Relaxed structures: SiO2

Films of SiO2 with (10-10) faces were cut to different thicknesses. Each has the bulk's composition, and bare surfaces. The in-plane lattice was held at the bulk's, and all atoms relaxed.

The (10-10) surface of SiO2 (P3221), 7.1 Å film, relaxed in PBEsol (doubtful: the cell's symmetry or starting geometry may have kept it from a lower structure):
15
Lattice="4.9498 0 0 0 5.4419 0 0 0 19.2869" pbc="T T F"
O 1.749 4.997 6.549
O 4.921 2.83 6.944
Si 1.291 3.813 7.416
Si 3.797 1.966 7.614
O 2.358 2.545 7.732
O 4.057 0.685 8.501
O 0.86 4.199 8.99
Si 0.088 0 9.643
O 0.86 1.242 10.297
O 4.057 4.757 10.786
O 2.358 2.897 11.555
Si 3.797 3.476 11.673
Si 1.291 1.629 11.871
O 4.921 2.612 12.343
O 1.749 0.445 12.738
